Relaxed structures: AuCu7

One point defect at a time was put into AuCu7: Au-on-Cu antisite (next to 12 Cu); Au vacancy; Cu-on-Au antisite. The perfect cell has 32 atoms. Its lattice was held, and the atoms relaxed.

AuCu7 (Fm-3m), relaxed in SOGGA (VASP):
{"group": "Fm-3m", "cell": {"a": 7.276}, "sites": [["Au", "4b", 0, 0, 0.5], ["Cu", "4a", 0, 0, 0], ["Cu", "24d", 0, 0.25, 0.25]]}

AuCu7 (Fm-3m), relaxed in r2SCAN+SOC (our DFT code):
{"group": "Fm-3m", "cell": {"a": 7.328}, "sites": [["Au", "4b", 0, 0, 0.5], ["Cu", "4a", 0, 0, 0], ["Cu", "24d", 0, 0.25, 0.25]]}

A neutral Au-on-Cu antisite (next to 12 Cu) in AuCu7 (Fm-3m), 32-atom cell, relaxed in r2SCAN (our DFT code):
{"group": "Pm-3m", "cell": {"a": 7.333}, "sites": [["Au", "1a", 0, 0, 0], ["Au", "1b", 0.5, 0.5, 0.5], ["Au", "3d", 0, 0, 0.5], ["Cu", "3c", 0, 0.5, 0.5], ["Cu", "12i", 0, 0.2561, 0.2561], ["Cu", "12j", 0.2508, 0.2508, 0.5]]}

A neutral Au-on-Cu antisite (next to 12 Cu) in AuCu7 (Fm-3m), 32-atom cell, relaxed in PBEsol (our DFT code):
{"group": "Pm-3m", "cell": {"a": 7.299}, "sites": [["Au", "1a", 0, 0, 0], ["Au", "1b", 0.5, 0.5, 0.5], ["Au", "3d", 0, 0, 0.5], ["Cu", "3c", 0, 0.5, 0.5], ["Cu", "12i", 0, 0.2557, 0.2557], ["Cu", "12j", 0.2507, 0.2507, 0.5]]}

A neutral Au-on-Cu antisite (next to 12 Cu) in AuCu7 (Fm-3m), 32-atom cell, relaxed in SOGGA (VASP):
{"group": "Pm-3m", "cell": {"a": 7.276}, "sites": [["Au", "1a", 0, 0, 0], ["Au", "1b", 0.5, 0.5, 0.5], ["Au", "3d", 0, 0, 0.5], ["Cu", "3c", 0, 0.5, 0.5], ["Cu", "12i", 0, 0.2554, 0.2554], ["Cu", "12j", 0.2507, 0.2507, 0.5]]}

A neutral Au-on-Cu antisite (next to 12 Cu) in AuCu7 (Fm-3m), 32-atom cell, relaxed in r2SCAN+SOC (our DFT code):
{"group": "Pm-3m", "cell": {"a": 7.328}, "sites": [["Au", "1a", 0, 0, 0], ["Au", "1b", 0.5, 0.5, 0.5], ["Au", "3d", 0, 0, 0.5], ["Cu", "3c", 0, 0.5, 0.5], ["Cu", "12i", 0, 0.2557, 0.2557], ["Cu", "12j", 0.2507, 0.2507, 0.5]]}

A neutral Au vacancy in AuCu7 (Fm-3m), 32-atom cell, relaxed in r2SCAN (our DFT code):
{"group": "Pm-3m", "cell": {"a": 7.333}, "sites": [["Au", "3d", 0, 0, 0.5], ["Cu", "1a", 0, 0, 0], ["Cu", "3c", 0, 0.5, 0.5], ["Cu", "12i", 0, 0.2518, 0.2518], ["Cu", "12j", 0.2581, 0.2581, 0.5]]}

A neutral Au vacancy in AuCu7 (Fm-3m), 32-atom cell, relaxed in PBEsol (our DFT code):
{"group": "Pm-3m", "cell": {"a": 7.299}, "sites": [["Au", "3d", 0, 0, 0.5], ["Cu", "1a", 0, 0, 0], ["Cu", "3c", 0, 0.5, 0.5], ["Cu", "12i", 0, 0.2517, 0.2517], ["Cu", "12j", 0.2578, 0.2578, 0.5]]}

A neutral Au vacancy in AuCu7 (Fm-3m), 32-atom cell, relaxed in SOGGA (VASP):
{"group": "Pm-3m", "cell": {"a": 7.276}, "sites": [["Au", "3d", 0, 0, 0.5], ["Cu", "1a", 0, 0, 0], ["Cu", "3c", 0, 0.5, 0.5], ["Cu", "12i", 0, 0.2517, 0.2517], ["Cu", "12j", 0.2576, 0.2576, 0.5]]}

A neutral Au vacancy in AuCu7 (Fm-3m), 32-atom cell, relaxed in r2SCAN+SOC (our DFT code):
{"group": "Pm-3m", "cell": {"a": 7.328}, "sites": [["Au", "3d", 0, 0, 0.5], ["Cu", "1a", 0, 0, 0], ["Cu", "3c", 0, 0.5, 0.5], ["Cu", "12i", 0, 0.2518, 0.2518], ["Cu", "12j", 0.258, 0.258, 0.5]]}

A neutral Cu-on-Au antisite in AuCu7 (Fm-3m), 32-atom cell, relaxed in r2SCAN (our DFT code):
{"group": "Pm-3m", "cell": {"a": 7.333}, "sites": [["Au", "3d", 0, 0, 0.5], ["Cu", "1a", 0, 0, 0], ["Cu", "1b", 0.5, 0.5, 0.5], ["Cu", "3c", 0, 0.5, 0.5], ["Cu", "12i", 0, 0.2512, 0.2512], ["Cu", "12j", 0.2556, 0.2556, 0.5]]}

A neutral Cu-on-Au antisite in AuCu7 (Fm-3m), 32-atom cell, relaxed in PBEsol (our DFT code):
{"group": "Pm-3m", "cell": {"a": 7.299}, "sites": [["Au", "3d", 0, 0, 0.5], ["Cu", "1a", 0, 0, 0], ["Cu", "1b", 0.5, 0.5, 0.5], ["Cu", "3c", 0, 0.5, 0.5], ["Cu", "12i", 0, 0.2512, 0.2512], ["Cu", "12j", 0.2553, 0.2553, 0.5]]}

A neutral Cu-on-Au antisite in AuCu7 (Fm-3m), 32-atom cell, relaxed in SOGGA (VASP):
{"group": "Pm-3m", "cell": {"a": 7.276}, "sites": [["Au", "3d", 0, 0, 0.5], ["Cu", "1a", 0, 0, 0], ["Cu", "1b", 0.5, 0.5, 0.5], ["Cu", "3c", 0, 0.5, 0.5], ["Cu", "12i", 0, 0.2511, 0.2511], ["Cu", "12j", 0.2551, 0.2551, 0.5]]}

A neutral Cu-on-Au antisite in AuCu7 (Fm-3m), 32-atom cell, relaxed in r2SCAN+SOC (our DFT code):
{"group": "Pm-3m", "cell": {"a": 7.328}, "sites": [["Au", "3d", 0, 0, 0.5], ["Cu", "1a", 0, 0, 0], ["Cu", "1b", 0.5, 0.5, 0.5], ["Cu", "3c", 0, 0.5, 0.5], ["Cu", "12i", 0, 0.2511, 0.2511], ["Cu", "12j", 0.2554, 0.2554, 0.5]]}
